Relaxed structures: CuZn2Al

In CuZn2Al, every Cu atom was replaced by Ag or Pt. Each began in the structure of CuZn2Al, and the atoms and the lattice relaxed within its symmetry.

CuZn2Al (Pmmn), relaxed in PBEsol (our DFT code):
{"group": "Pmmn", "origin": 2, "cell": {"a": 4.12, "b": 5.181, "c": 5.127}, "sites": [["Al", "2b", 0.25, 0.75, 0.1157], ["Cu", "2a", 0.25, 0.25, 0.2081], ["Zn", "4e", 0.25, 0.0045, 0.6592]]}

CuZn2Al (Pmmn), relaxed in SG4 (VASP):
{"group": "Pmmn", "origin": 2, "cell": {"a": 4.147, "b": 5.203, "c": 5.077}, "sites": [["Al", "2b", 0.25, 0.75, 0.1214], ["Cu", "2a", 0.25, 0.25, 0.2019], ["Zn", "4e", 0.25, 0.0035, 0.6594]]}

CuZn2Al (Pmmn), relaxed in optB86b-vdW (VASP):
{"group": "Pmmn", "origin": 2, "cell": {"a": 4.153, "b": 5.228, "c": 5.201}, "sites": [["Al", "2b", 0.25, 0.75, 0.1157], ["Cu", "2a", 0.25, 0.25, 0.2078], ["Zn", "4e", 0.25, 0.0052, 0.661]]}

CuZn2Al (Pmmn), relaxed in r2SCAN+rVV10 (our DFT code):
{"group": "Pmmn", "origin": 2, "cell": {"a": 4.231, "b": 5.217, "c": 4.866}, "sites": [["Al", "2b", 0.25, 0.75, 0.1351], ["Cu", "2a", 0.25, 0.25, 0.1863], ["Zn", "4e", 0.25, 0.0015, 0.6607]]}

AgZn2Al (Pmmn), relaxed in PBEsol (our DFT code):
{"group": "Pmmn", "origin": 2, "cell": {"a": 4.79, "b": 5.376, "c": 4.706}, "sites": [["Ag", "2a", 0.25, 0.25, 0.1616], ["Al", "2b", 0.25, 0.75, 0.1602], ["Zn", "4e", 0.25, 0.5022, 0.6582]]}

AgZn2Al (Pmmn), relaxed in r2SCAN+rVV10 (our DFT code):
{"group": "Pmmn", "origin": 2, "cell": {"a": 4.779, "b": 5.391, "c": 4.71}, "sites": [["Ag", "2a", 0.25, 0.25, 0.1601], ["Al", "2b", 0.25, 0.75, 0.1634], ["Zn", "4e", 0.25, 0.5023, 0.6587]]}

PtZn2Al (Pmmn), relaxed in PBEsol (our DFT code):
{"group": "Pmmn", "origin": 2, "cell": {"a": 4.435, "b": 5.327, "c": 4.768}, "sites": [["Al", "2b", 0.25, 0.75, 0.1289], ["Pt", "2a", 0.25, 0.25, 0.1591], ["Zn", "4e", 0.25, 0.004, 0.6508]]}

PtZn2Al (Pmmn), relaxed in SG4 (VASP):
{"group": "Pmmn", "origin": 2, "cell": {"a": 4.433, "b": 5.329, "c": 4.773}, "sites": [["Al", "2b", 0.25, 0.75, 0.1296], ["Pt", "2a", 0.25, 0.25, 0.1592], ["Zn", "4e", 0.25, 0.0039, 0.6514]]}

PtZn2Al (Pmmn), relaxed in optB86b-vdW (VASP):
{"group": "Pmmn", "origin": 2, "cell": {"a": 4.492, "b": 5.356, "c": 4.799}, "sites": [["Al", "2b", 0.25, 0.75, 0.1287], ["Pt", "2a", 0.25, 0.25, 0.1547], ["Zn", "4e", 0.25, 0.0034, 0.6487]]}

PtZn2Al (Pmmn), relaxed in r2SCAN+rVV10 (our DFT code):
{"group": "Pmmn", "origin": 2, "cell": {"a": 4.424, "b": 5.335, "c": 4.766}, "sites": [["Al", "2b", 0.25, 0.75, 0.1303], ["Pt", "2a", 0.25, 0.25, 0.1581], ["Zn", "4e", 0.25, 0.0037, 0.6507]]}

AgZn2Al (Pmmn), held on the lattice of CuZn2Al, relaxed in r2SCAN (our DFT code):
{"group": "Pmmn", "origin": 2, "cell": {"a": 4.153, "b": 5.21, "c": 5.072}, "sites": [["Ag", "2a", 0.25, 0.25, 0.1841], ["Al", "2b", 0.25, 0.75, 0.1466], ["Zn", "4e", 0.25, 0.0067, 0.6576]]}

AgZn2Al (Pmmn), held on the lattice of CuZn2Al, relaxed in PBEsol (our DFT code):
{"group": "Pmmn", "origin": 2, "cell": {"a": 4.12, "b": 5.181, "c": 5.126}, "sites": [["Ag", "2a", 0.25, 0.25, 0.1931], ["Al", "2b", 0.25, 0.75, 0.1355], ["Zn", "4e", 0.25, 0.0087, 0.6577]]}

AgZn2Al (Pmmn), held on the lattice of CuZn2Al, relaxed in r2SCAN+rVV10 (our DFT code):
{"group": "Pmmn", "origin": 2, "cell": {"a": 4.231, "b": 5.218, "c": 4.866}, "sites": [["Ag", "2a", 0.25, 0.25, 0.1718], ["Al", "2b", 0.25, 0.75, 0.1579], ["Zn", "4e", 0.25, 0.0021, 0.6576]]}
